Relaxed structures from a DFT study of interstitial Na in C (Fd-3m)

They can include metastable forms and reference structures, such as a clean host or a free molecule. Learned potentials proposed many of the starting structures, and made any amorphous part.

A periodic cell (C128Na, charge -1), relaxed in r2SCAN with forces of up to 0.12 eV/Å left:
129
Lattice="7.1195 -7.1195 0 7.1195 0 7.1195 0 -7.1195 7.1195" pbc="T T T"
C 6.702 -5.782 1.346
C 4.915 -4.004 1.344
C 3.14 -2.227 1.349
C 1.364 -0.443 1.348
C 5.81 -6.676 2.234
C 4.017 -4.896 2.226
C 2.245 -3.119 2.237
C 7.588 -8.435 2.259
C 6.713 -7.586 3.11
C 4.916 -5.789 3.104
C 8.513 -5.797 3.095
C 3.129 -4.001 3.12
C 6.703 -4.005 3.108
C 1.363 -2.226 3.132
C 4.922 -2.218 3.126
C 3.151 -0.448 3.127
C 7.651 -6.758 3.938
C 5.814 -4.911 3.916
C 7.589 -10.235 4.024
C 5.81 -8.462 4.019
C 9.382 -8.471 4.019
C 4.029 -6.674 4.022
C 2.242 -4.894 4.017
C 4.004 -3.093 3.999
C 6.884 -5.93 4.767
C 6.703 -9.349 4.913
C 4.916 -7.591 4.906
C 8.513 -7.601 4.898
C 3.126 -5.785 4.908
C 10.277 -5.791 4.903
C 1.359 -4.003 4.913
C 8.515 -4.048 4.876
C 4.845 -3.936 4.853
C 3.138 -2.217 4.912
C 6.699 -2.21 4.935
C 4.92 -0.441 4.914
C 7.851 -5.127 5.571
C 7.588 -12.012 5.802
C 5.807 -10.236 5.801
C 9.366 -10.231 5.804
C 4.017 -8.469 5.799
C 7.599 -8.469 5.797
C 11.133 -8.433 5.812
C 5.814 -6.776 5.785
C 2.242 -6.676 5.8
C 9.406 -6.71 5.807
C 3.977 -4.893 5.801
Na 6.037 -4.859 5.83
C 5.782 -2.97 5.892
C 8.517 -5.82 6.646
C 6.699 -11.123 6.691
C 4.916 -9.351 6.69
C 8.481 -9.345 6.691
C 3.129 -7.574 6.692
C 6.704 -7.588 6.69
C 10.269 -7.571 6.687
C 1.36 -5.782 6.691
C 12.037 -5.781 6.69
C 3.126 -3.996 6.699
C 10.249 -4.009 6.686
C 4.882 -2.159 6.711
C 8.474 -2.225 6.701
C 6.698 -0.432 6.7
C 4.849 -5.843 6.755
C 6.538 -3.686 7.006
C 7.589 -13.789 7.58
C 5.807 -12.013 7.578
C 9.365 -12.01 7.583
C 4.022 -10.239 7.575
C 7.588 -10.234 7.58
C 11.132 -10.217 7.597
C 2.246 -8.458 7.576
C 5.809 -8.464 7.582
C 9.363 -8.448 7.583
C 12.92 -8.417 7.608
C 4.005 -6.696 7.6
C 7.58 -6.658 7.565
C 11.143 -6.669 7.581
C 9.35 -4.894 7.563
C 5.785 -4.803 7.722
C 7.585 -3.034 7.66
C 8.48 -11.123 8.469
C 6.698 -9.344 8.47
C 10.246 -9.335 8.479
C 4.924 -7.568 8.476
C 8.467 -7.556 8.466
C 12.035 -7.546 8.479
C 3.139 -5.782 8.476
C 6.7 -5.76 8.484
C 10.244 -5.778 8.459
C 4.883 -3.984 8.534
C 8.473 -3.993 8.469
C 6.715 -2.166 8.528
C 9.383 -13.796 9.343
C 7.598 -12.018 9.346
C 11.133 -12.003 9.38
C 5.809 -10.231 9.351
C 9.362 -10.232 9.366
C 12.92 -10.206 9.396
C 4.034 -8.456 9.357
C 7.584 -8.452 9.363
C 11.142 -8.446 9.368
C 5.812 -6.666 9.363
C 9.36 -6.67 9.357
C 7.59 -4.884 9.367
C 10.269 -11.126 10.243
C 8.467 -9.348 10.26
C 12.035 -9.336 10.267
C 6.696 -7.561 10.253
C 10.252 -7.561 10.254
C 4.92 -5.781 10.254
C 8.475 -5.779 10.251
C 6.698 -3.995 10.262
C 11.158 -13.794 11.139
C 9.405 -12.006 11.104
C 12.928 -12.01 11.144
C 11.143 -10.234 11.145
C 5.811 -8.451 11.147
C 9.36 -8.457 11.145
C 7.586 -6.671 11.143
C 7.579 -10.249 11.157
C 12.037 -11.125 12.033
C 10.244 -9.355 12.037
C 8.475 -7.563 12.036
C 6.698 -5.781 12.033
C 12.927 -13.789 12.923
C 11.148 -12.016 12.918
C 9.349 -10.252 12.921
C 7.589 -8.446 12.93

A periodic cell (C280Na, charge -2, net moment 1 μB), relaxed in r2SCAN:
281
Lattice="0 -7.1195 10.6792 -7.1195 -10.6792 0 10.6792 0 -7.1195" pbc="T T T"
C 9.364 -1.35 -6.661
C 4.065 -10.243 -6.614
C 4.902 -7.561 -5.777
C 6.678 -5.782 -5.786
C 8.457 -4.004 -5.789
C 8.466 -0.466 -5.758
C 3.161 -9.333 -5.728
C 2.239 -10.237 -4.872
C 4.029 -8.452 -4.864
C 5.788 -6.672 -4.896
C 7.568 -4.894 -4.898
C 5.791 -3.108 -4.905
C 9.347 -3.123 -4.889
C 7.574 -1.345 -4.884
C 3.118 -11.128 -3.991
C 1.338 -9.341 -4
C 4.906 -9.343 -3.991
C 3.118 -7.559 -3.999
C 6.677 -7.569 -4.01
C 4.894 -5.783 -4.009
C 6.674 -4.004 -4.01
C 4.898 -2.222 -4.012
C 8.454 -2.235 -3.996
C 6.678 -0.443 -4.007
C 2.223 -12.019 -3.109
C 0.446 -10.23 -3.117
C 4.007 -10.237 -3.106
C 2.226 -8.453 -3.112
C 5.788 -8.466 -3.119
C 0.447 -6.671 -3.114
C 4.002 -6.676 -3.119
C 7.566 -6.685 -3.128
C 2.229 -4.895 -3.116
C 5.784 -4.897 -3.122
C 4.008 -3.113 -3.12
C 7.564 -3.123 -3.112
C 5.785 -1.331 -3.121
C 3.106 -12.912 -2.219
C -2.225 -11.12 -2.229
C 1.33 -11.122 -2.228
C 4.889 -11.134 -2.221
C -0.446 -9.341 -2.227
C 3.112 -9.345 -2.224
C 1.336 -7.561 -2.226
C 4.885 -7.567 -2.239
C -0.441 -5.784 -2.226
C 3.114 -5.782 -2.232
C 6.665 -5.796 -2.237
C 1.345 -4.01 -2.229
C 4.892 -4.004 -2.233
C 8.446 -4.019 -2.22
C 3.119 -2.226 -2.228
C 6.669 -2.223 -2.231
C 5.765 -6.688 -1.361
C 2.213 -13.799 -1.332
C 0.439 -12.006 -1.344
C 3.997 -12.022 -1.331
C -1.337 -10.228 -1.339
C 2.22 -10.235 -1.337
C 5.781 -10.25 -1.344
C -3.113 -8.45 -1.334
C 0.446 -8.452 -1.339
C 4 -8.458 -1.34
C -1.333 -6.672 -1.336
C 2.226 -6.673 -1.339
C 0.45 -4.896 -1.337
C 3.997 -4.896 -1.344
C 7.55 -4.92 -1.339
C 2.23 -3.121 -1.336
C 5.779 -3.111 -1.343
C 4.004 -1.33 -1.339
C 6.637 -7.647 -0.551
C 1.32 -12.889 -0.456
C -0.451 -11.117 -0.451
C 4.883 -9.356 -0.45
C 8.453 -5.868 -0.525
C 4.879 -5.779 -0.461
C 3.108 -4.001 -0.451
C 6.655 -4.002 -0.451
C 3.105 -14.691 -0.439
C 4.886 -12.911 -0.439
C -4.003 -11.121 -0.443
C 3.106 -11.128 -0.445
C -2.224 -9.339 -0.447
C 1.333 -9.343 -0.448
C -3.999 -7.559 -0.441
C -0.442 -7.562 -0.448
C 3.114 -7.562 -0.449
C -2.222 -5.783 -0.445
C 1.337 -5.784 -0.449
C -0.442 -4.008 -0.447
C 1.349 -2.236 -0.444
C 4.883 -2.215 -0.449
C 7.645 -6.98 0.159
C 0.421 -13.758 0.426
C -1.348 -11.999 0.439
C 2.216 -12.014 0.444
C 5.779 -12.022 0.444
C -3.115 -10.228 0.444
C 0.443 -10.231 0.439
C 3.997 -10.241 0.44
C -1.332 -8.451 0.441
C 2.226 -8.453 0.44
C 5.771 -8.468 0.423
C -3.11 -6.671 0.445
C 0.449 -6.674 0.442
C 4.003 -6.667 0.437
C -1.33 -4.896 0.443
C 2.222 -4.894 0.442
C 9.349 -4.884 0.434
C 5.702 -4.841 0.429
C 0.449 -3.121 0.447
C 3.966 -3.083 0.441
C 3.998 -13.798 0.455
C -4.881 -8.45 0.455
C 2.224 -1.329 0.453
C 8.368 -7.818 1.104
C 1.264 -14.608 1.34
C -4.025 -12.888 1.332
C -0.472 -12.872 1.333
C 3.102 -12.908 1.342
C -2.234 -11.114 1.331
C 1.331 -11.119 1.332
C 4.884 -11.134 1.333
C 6.654 -9.373 1.319
C -3.997 -9.342 1.341
C -0.444 -9.343 1.329
C 3.117 -9.34 1.331
C -2.221 -7.564 1.332
C 1.338 -7.565 1.331
C 4.903 -7.543 1.323
C -0.443 -5.787 1.332
C 3.11 -5.779 1.331
C 1.332 -4.007 1.335
C 4.83 -3.946 1.322
C -0.442 -2.237 1.345
C -5.756 -11.12 1.369
C 10.299 -5.794 1.4
Na 8.232 -5.98 1.517
C 6.405 -5.525 1.466
C 4.037 -15.555 2.244
C 0.161 -15.306 2.195
C 2.203 -13.788 2.238
C -1.402 -13.724 2.236
C -6.671 -12.017 2.237
C -3.138 -11.999 2.222
C 0.436 -12.002 2.223
C 3.998 -12.017 2.224
C -4.882 -10.233 2.243
C -1.336 -10.233 2.217
C 2.228 -10.231 2.221
C 5.775 -10.247 2.213
C -3.109 -8.456 2.222
C 0.449 -8.456 2.217
C 7.56 -8.486 2.166
C 4.014 -8.442 2.216
C -1.33 -6.678 2.22
C 2.228 -6.672 2.219
C 5.754 -6.607 2.233
C 0.446 -4.899 2.225
C 3.979 -4.876 2.227
C 2.212 -3.111 2.227
C 9.59 -6.645 2.468
C 3.117 -14.678 3.133
C -5.792 -12.908 3.122
C -2.264 -12.868 3.113
C 1.324 -12.89 3.126
C 4.896 -12.899 3.118
C -4.007 -11.125 3.112
C -0.449 -11.12 3.112
C 3.116 -11.119 3.114
C 6.676 -11.124 3.109
C -2.223 -9.354 3.103
C 1.339 -9.344 3.11
C 4.904 -9.334 3.103
C 8.465 -9.341 3.096
C -0.439 -7.571 3.106
C 3.116 -7.559 3.113
C 6.711 -7.529 3.075
C -2.223 -5.79 3.109
C 1.338 -5.789 3.111
C 4.862 -5.771 3.141
C -0.447 -4.013 3.118
C 3.098 -3.998 3.118
C -0.525 -14.571 3.171
C 1.536 -16.547 3.347
C -1.355 -15.55 4.025
C -3.131 -13.787 4.008
C 0.433 -13.759 4.035
C 4.008 -13.787 4.01
C -4.9 -12.018 4.007
C -1.345 -12.011 4.001
C 2.224 -12.007 4.006
C 5.788 -12.009 4.003
C -3.115 -10.258 3.985
C 0.449 -10.235 4
C 4.013 -10.226 3.998
C 7.573 -10.228 3.993
C -1.33 -8.469 3.987
C 2.231 -8.455 3.999
C 5.807 -8.433 3.981
C 0.456 -6.68 3.993
C 3.988 -6.664 4.019
C 7.617 -6.677 4.03
C -1.334 -4.904 4.003
C 2.216 -4.895 4.009
C 0.438 -3.122 4.011
C 2.27 -15.557 4.088
C -0.431 -16.45 4.892
C -2.239 -14.678 4.909
C 1.339 -14.665 4.917
C -4.015 -12.909 4.898
C -0.447 -12.886 4.91
C 3.115 -12.897 4.898
C -2.224 -11.141 4.88
C 1.338 -11.12 4.896
C 4.898 -11.118 4.891
C -4.004 -9.387 4.855
C -0.441 -9.355 4.884
C 3.122 -9.342 4.89
C 6.685 -9.335 4.883
C -2.222 -7.593 4.861
C 1.341 -7.57 4.891
C 4.903 -7.553 4.885
C -0.43 -5.799 4.874
C 3.102 -5.784 4.906
C 1.326 -4.011 4.901
C -3.128 -8.525 5.713
C -1.311 -6.699 5.742
C -3.124 -15.57 5.793
C 0.449 -15.566 5.789
C -4.903 -13.799 5.79
C -1.339 -13.789 5.793
C 2.225 -13.784 5.795
C -3.118 -12.024 5.781
C 0.446 -12.008 5.792
C 4.008 -12.01 5.781
C -1.331 -10.27 5.757
C 2.231 -10.233 5.781
C 0.455 -8.463 5.778
C 4.014 -8.449 5.776
C 2.22 -6.675 5.791
C 5.793 -6.666 5.778
C 0.44 -4.906 5.787
C -2.213 -9.409 6.621
C -2.223 -16.46 6.673
C -4.01 -14.685 6.682
C -0.444 -14.68 6.677
C -2.227 -12.906 6.678
C 1.339 -12.897 6.679
C -4.009 -11.14 6.668
C -0.438 -11.131 6.672
C 3.119 -11.122 6.671
C 1.345 -9.349 6.673
C -0.435 -7.587 6.666
C 3.12 -7.565 6.672
C 1.329 -5.793 6.686
C -3.116 -10.261 7.546
C -1.303 -8.548 7.515
C -3.113 -17.351 7.562
C -4.896 -15.574 7.571
C -1.335 -15.569 7.564
C -3.117 -13.793 7.568
C -1.332 -12.018 7.563
C 0.46 -10.247 7.566
C 2.233 -8.457 7.564
C 0.451 -6.69 7.582
C -2.221 -11.13 8.449
C -0.418 -9.371 8.45
C -4.002 -16.462 8.457
C -5.773 -14.674 8.466
C -2.224 -14.681 8.456
C -4.004 -12.902 8.458
C 1.347 -7.573 8.462
C -4.888 -13.786 9.349
C -3.111 -12.013 9.341
C -1.325 -10.241 9.337
C -4.885 -17.352 9.351
C 0.475 -8.477 9.355
C -5.759 -16.461 10.257
C -0.344 -7.602 10.306

A periodic cell (C280Na, charge -2, net moment 1 μB), relaxed in r2SCAN:
281
Lattice="0 -7.1195 10.6792 -7.1195 -10.6792 0 10.6792 0 -7.1195" pbc="T T T"
C 3.994 -10.223 -6.674
C 9.337 -1.338 -6.676
C 3.099 -9.328 -5.787
C 4.892 -7.555 -5.786
C 6.674 -5.782 -5.786
C 8.453 -4.005 -5.784
C 8.439 -0.458 -5.797
C 2.186 -10.207 -4.913
C 3.998 -8.441 -4.896
C 5.785 -6.669 -4.895
C 7.565 -4.895 -4.894
C 5.784 -3.124 -4.894
C 9.344 -3.115 -4.895
C 7.557 -1.352 -4.898
C 3.089 -11.104 -4.016
C 1.286 -9.291 -4.035
C 4.885 -9.332 -4.011
C 6.673 -7.561 -4.008
C 3.121 -7.54 -4.003
C 4.9 -5.778 -4.002
C 6.676 -4.007 -4.003
C 4.883 -2.248 -3.997
C 8.451 -2.229 -4.009
C 6.65 -0.488 -4.004
C 2.216 -12.007 -3.125
C 0.417 -10.217 -3.141
C 3.983 -10.217 -3.126
C 5.782 -8.45 -3.119
C 2.212 -8.429 -3.12
C 4.011 -6.666 -3.11
C 7.565 -6.674 -3.117
C 2.239 -4.87 -3.1
C 5.789 -4.895 -3.112
C 4.005 -3.121 -3.105
C 7.567 -3.12 -3.114
C 5.779 -1.361 -3.102
C 0.504 -6.588 -3.004
C 3.113 -12.9 -2.236
C -2.227 -11.147 -2.204
C 1.323 -11.113 -2.246
C 4.871 -11.107 -2.244
C -0.441 -9.339 -2.208
C 3.1 -9.331 -2.241
C 4.895 -7.562 -2.228
C 1.358 -7.536 -2.188
C 3.122 -5.776 -2.215
C 6.677 -5.785 -2.225
C -0.434 -5.732 -2.175
C 1.338 -3.987 -2.211
C 4.897 -4.008 -2.218
C 8.458 -4.007 -2.228
C 3.114 -2.225 -2.216
C 6.672 -2.237 -2.221
C 2.216 -10.227 -1.35
C 5.774 -10.238 -1.353
C 2.23 -13.792 -1.346
C 0.442 -12.009 -1.347
C 4.001 -12.012 -1.349
C -1.334 -10.233 -1.332
C 3.998 -8.456 -1.349
C 7.564 -8.452 -1.34
C -3.114 -8.45 -1.334
C 0.454 -8.447 -1.323
C -1.331 -6.661 -1.321
C 2.24 -6.669 -1.317
C 5.786 -6.677 -1.338
C 0.443 -4.865 -1.307
C 4.01 -4.895 -1.329
C 7.569 -4.897 -1.337
C 2.226 -3.107 -1.325
C 5.788 -3.122 -1.328
C 4.004 -1.344 -1.32
C 3.128 -14.685 -0.461
C 1.338 -12.901 -0.459
C 4.9 -12.908 -0.458
C -0.446 -11.115 -0.455
C 3.11 -11.125 -0.461
C 4.89 -9.359 -0.473
C 6.673 -7.569 -0.453
C -4.009 -11.12 -0.443
C -2.229 -9.338 -0.448
C 1.335 -9.34 -0.447
C -4.008 -7.561 -0.447
C -0.446 -7.558 -0.44
C 3.12 -7.568 -0.449
C -2.227 -5.779 -0.44
C 1.33 -5.775 -0.442
C 4.897 -5.791 -0.447
C 8.46 -5.785 -0.45
C -0.449 -3.987 -0.433
C 3.115 -4.006 -0.44
C 6.679 -4.01 -0.446
C 1.33 -2.216 -0.441
C 4.897 -2.23 -0.437
C 0.454 -13.791 0.429
C 4.011 -13.791 0.433
C -1.33 -11.996 0.429
C 2.224 -12.011 0.432
C 5.785 -12.017 0.433
C -3.118 -10.222 0.439
C 0.445 -10.229 0.438
C 4 -10.243 0.427
C -1.338 -8.451 0.443
C 2.225 -8.458 0.44
C 5.778 -8.489 0.408
C -4.9 -8.447 0.443
C -3.117 -6.672 0.445
C 0.441 -6.673 0.446
C 4.005 -6.697 0.426
C 7.562 -6.673 0.445
C -1.337 -4.89 0.45
C 2.208 -4.898 0.434
C 5.791 -4.906 0.445
C 9.363 -4.889 0.425
C 0.435 -3.105 0.447
C 2.221 -1.328 0.445
C 4.01 -3.121 0.454
C 1.364 -14.688 1.304
C -4.006 -12.9 1.331
C -0.438 -12.875 1.307
C 3.12 -12.9 1.323
C -5.794 -11.115 1.333
C -2.229 -11.105 1.317
C 1.335 -11.116 1.324
C 4.894 -11.132 1.32
C 3.11 -9.357 1.322
C 6.67 -9.367 1.309
C -4.012 -9.336 1.331
C -0.451 -9.343 1.33
C -2.229 -7.562 1.334
C 1.323 -7.572 1.33
C 4.898 -7.62 1.283
C 8.447 -7.566 1.333
C -0.448 -5.783 1.336
C 3.083 -5.807 1.3
C 6.67 -5.79 1.34
C 10.233 -5.78 1.333
C 1.32 -4 1.322
C 4.906 -4.025 1.331
C -0.451 -2.218 1.334
C 4.002 -15.567 2.223
C -1.273 -13.75 2.2
C 2.238 -13.78 2.215
C -6.69 -12.001 2.22
C -3.111 -11.988 2.203
C 0.454 -11.99 2.215
C 4.007 -12.013 2.214
C 5.78 -10.25 2.209
C -4.904 -10.224 2.221
C -1.34 -10.229 2.219
C 2.222 -10.236 2.214
C -3.118 -8.451 2.223
C 0.435 -8.461 2.219
C 3.994 -8.486 2.206
C 7.557 -8.491 2.197
C 5.767 -6.756 2.175
C -1.337 -6.675 2.223
C 2.204 -6.696 2.217
C 9.33 -6.667 2.233
C 3.961 -4.981 2.168
C 0.444 -4.894 2.222
C 7.591 -4.866 2.217
C 2.204 -3.116 2.202
C -0.223 -14.527 3.006
C 4.75 -6.077 2.954
C 1.304 -16.453 3.13
C 3.111 -14.673 3.113
C -5.798 -12.893 3.106
C -2.246 -12.87 3.105
C 4.895 -12.901 3.11
C 1.377 -12.843 3.113
C -4.014 -11.11 3.107
C -0.452 -11.12 3.113
C 3.124 -11.114 3.108
C 6.673 -11.129 3.11
C 1.315 -9.361 3.11
C 4.887 -9.37 3.1
C 8.451 -9.35 3.11
C -2.228 -9.341 3.111
C -0.448 -7.565 3.111
C 3.064 -7.623 3.11
C 6.666 -7.637 3.061
C -2.224 -5.785 3.113
C 1.335 -5.788 3.112
C -0.444 -4.004 3.112
C 3.083 -3.982 3.099
Na -1.969 -15.052 3.584
C -3.243 -13.652 3.927
C 2.211 -15.55 4.021
C 4.007 -13.782 4.005
C 0.51 -13.716 3.982
C -4.928 -11.982 4.001
C -1.343 -12.006 4.01
C 2.251 -11.979 3.999
C 5.785 -12.014 4.002
C -3.12 -10.227 4.001
C 0.433 -10.237 4.002
C 4.003 -10.243 3.996
C 7.562 -10.241 4.002
C -1.336 -8.453 4.002
C 2.191 -8.491 3.997
C 5.766 -8.505 3.988
C 3.961 -6.766 3.974
C 0.445 -6.676 4.001
C 7.52 -6.749 3.965
C -1.332 -4.895 4.001
C 2.236 -4.892 4
C 0.446 -3.111 3.997
C 6.41 -6.164 4.702
C 1.395 -14.572 4.912
C -4.027 -12.872 4.872
C -0.439 -12.871 4.915
C 3.142 -12.866 4.898
C -2.229 -11.115 4.895
C 1.334 -11.115 4.898
C 4.899 -11.122 4.894
C 3.085 -9.378 4.894
C 6.668 -9.364 4.89
C -4.009 -9.341 4.888
C -0.448 -9.341 4.894
C 4.816 -7.676 4.896
C -2.224 -7.564 4.89
C 1.333 -7.57 4.891
C -0.441 -5.785 4.89
C 3.145 -5.791 4.879
C 1.346 -4.006 4.887
C -0.705 -15.566 5.076
C -1.849 -14.892 5.443
C -4.881 -13.793 5.77
C 2.27 -13.73 5.793
C -3.119 -12.003 5.782
C 0.452 -11.989 5.795
C 4.021 -11.998 5.788
C -1.338 -10.225 5.786
C 2.213 -10.242 5.789
C 0.443 -8.451 5.786
C 3.959 -8.517 5.785
C 5.693 -6.838 5.777
C -1.333 -6.674 5.781
C 2.236 -6.677 5.779
C 0.456 -4.892 5.774
C -3.058 -15.616 5.857
C 0.48 -15.297 5.854
C -1.27 -13.695 5.96
C -2.226 -16.546 6.727
C -3.982 -14.685 6.674
C -2.224 -12.852 6.718
C 1.361 -12.858 6.702
C -4.008 -11.124 6.661
C -0.444 -11.104 6.686
C 3.119 -11.116 6.684
C -2.228 -9.34 6.672
C 1.33 -9.342 6.68
C -0.446 -7.562 6.675
C 3.107 -7.585 6.679
C 1.343 -5.783 6.668
C -0.347 -14.527 6.851
C -3.117 -17.395 7.598
C -4.886 -15.573 7.562
C -1.299 -15.566 7.611
C -3.107 -13.783 7.574
C -1.335 -11.974 7.597
C -3.12 -10.239 7.554
C 0.444 -10.222 7.574
C 2.219 -8.457 7.57
C -1.338 -8.448 7.565
C 0.447 -6.671 7.564
C -5.782 -14.682 8.449
C -4.005 -16.47 8.46
C -2.218 -14.678 8.466
C -4.005 -12.903 8.454
C -2.226 -11.106 8.465
C -0.449 -9.334 8.459
C 1.331 -7.562 8.457
C -4.9 -17.351 9.347
C -4.896 -13.79 9.342
C -3.115 -12.011 9.345
C 0.439 -8.446 9.348
C -1.338 -10.225 9.352
C -5.792 -16.458 10.233
C -0.454 -7.557 10.236
